Relaxed structures: Ge2SiN4

One point defect at a time was put into Ge2SiN4: N vacancy (site 2 of 4); Si-on-Ge antisite (site 2 of 2). The perfect cell has 28 atoms. Its lattice was held, and the atoms relaxed.

A neutral N vacancy (site 2 of 4) in Ge2SiN4 (Cc), 28-atom cell, spin-polarized, relaxed in r2SCAN:
27
Lattice="-4.7195 -0.0093 4.7111 4.7195 -0.0093 4.7111 0 6.719 0" pbc="T T T"
N -0.009 3.663 0.327
Ge -1.203 2.54 1.201
Si 0.485 0.051 1.747
N 2.083 3.169 2.318
N -0.262 1.47 2.426
Ge -1.568 5.131 2.814
Ge -3.536 0.82 3.558
Ge 1.119 4.162 3.558
Si 4.134 5.025 4.136
Si -0.572 1.658 4.16
N -2.275 1.84 4.438
N 2.436 5.195 4.433
N -2.02 4.857 4.618
N 2.665 1.468 4.691
N 0.284 3.027 4.839
N -4.482 6.457 4.768
N -0.04 0.169 4.9
Ge -2.907 3.378 5.232
Ge 1.77 6.7 5.259
Ge -1.205 5.834 5.906
Si 0.591 3.35 6.531
N -2.519 0.133 6.783
N 2.303 3.57 6.804
N 2.026 6.519 7.042
N -0.263 4.78 7.134
N 0.019 1.914 7.358
Ge -1.795 1.662 7.615

A neutral N vacancy (site 2 of 4) in Ge2SiN4 (Cc), 28-atom cell, spin-polarized, relaxed in PBEsol:
27
Lattice="-4.7255 -0.0093 4.7164 4.7255 -0.0093 4.7164 0 6.731 0" pbc="T T T"
N -0.009 3.668 0.328
Ge -1.205 2.542 1.204
Si 0.486 0.044 1.757
N 2.091 3.187 2.32
N -0.253 1.476 2.43
Ge -1.563 5.136 2.812
Ge 1.103 4.185 3.549
Ge -3.542 0.819 3.566
Si 4.135 5.034 4.143
Si -0.57 1.662 4.166
N 2.433 5.196 4.446
N -2.277 1.835 4.454
N -2.03 4.872 4.618
N 2.662 1.475 4.694
N 0.28 3.039 4.842
N -4.495 6.469 4.778
N -0.039 0.157 4.89
Ge -2.908 3.384 5.234
Ge 1.774 6.711 5.263
Ge -1.206 5.843 5.913
Si 0.592 3.359 6.538
N -2.521 0.129 6.798
N 2.307 3.569 6.823
N -0.257 4.795 7.144
N 2.038 6.533 7.051
N 0.021 1.913 7.36
Ge -1.799 1.669 7.619

A neutral Si-on-Ge antisite (site 2 of 2) in Ge2SiN4 (Cc), 28-atom cell, relaxed in r2SCAN:
28
Lattice="-4.7195 -0.0093 4.7111 4.7195 -0.0093 4.7111 0 6.719 0" pbc="T T T"
N -0.018 3.614 0.247
Ge -1.175 2.546 1.217
Si 0.534 6.702 1.787
N 2.061 3.176 2.322
N -0.256 1.436 2.42
N -0.068 5.276 2.624
Si -1.781 5.04 2.915
Ge 1.15 4.198 3.541
Ge -3.523 0.802 3.559
Si -0.551 1.665 4.147
N -2.263 1.851 4.412
N 2.432 5.22 4.396
N -2.043 4.843 4.612
N 2.658 1.49 4.713
N 0.267 3.103 4.782
N -4.475 6.453 4.771
N -0.007 0.238 4.984
Ge -2.931 3.362 5.234
Ge 1.795 6.703 5.291
Ge -1.192 5.859 5.886
Si 0.588 3.354 6.503
N -2.465 0.166 6.767
N 2.302 3.613 6.807
N -0.267 4.78 7.11
N 2.1 6.441 7.081
N 0.044 1.907 7.328
Ge -1.777 1.671 7.621
Si -0.578 5.016 8.832

A neutral Si-on-Ge antisite (site 2 of 2) in Ge2SiN4 (Cc), 28-atom cell, relaxed in PBEsol:
28
Lattice="-4.7255 -0.0093 4.7164 4.7255 -0.0093 4.7164 0 6.731 0" pbc="T T T"
N -0.018 3.616 0.241
Ge -1.176 2.55 1.219
Si 0.534 6.714 1.79
N 2.071 3.187 2.324
N -0.251 1.443 2.423
N -0.068 5.281 2.622
Si -1.783 5.049 2.916
Ge 1.151 4.205 3.545
Ge -3.529 0.803 3.564
Si -0.55 1.669 4.152
N -2.266 1.85 4.423
N 2.435 5.225 4.407
N -2.052 4.856 4.617
N 2.654 1.499 4.717
N 0.261 3.113 4.788
N -4.486 6.468 4.778
N -0.007 0.234 4.984
Ge -2.934 3.367 5.238
Ge 1.798 6.715 5.295
Ge -1.194 5.87 5.894
Si 0.588 3.36 6.511
N -2.469 0.162 6.781
N 2.304 3.615 6.82
N -0.261 4.793 7.119
N 2.108 6.458 7.088
N 0.044 1.906 7.331
Ge -1.78 1.674 7.628
Si -0.578 5.025 8.843
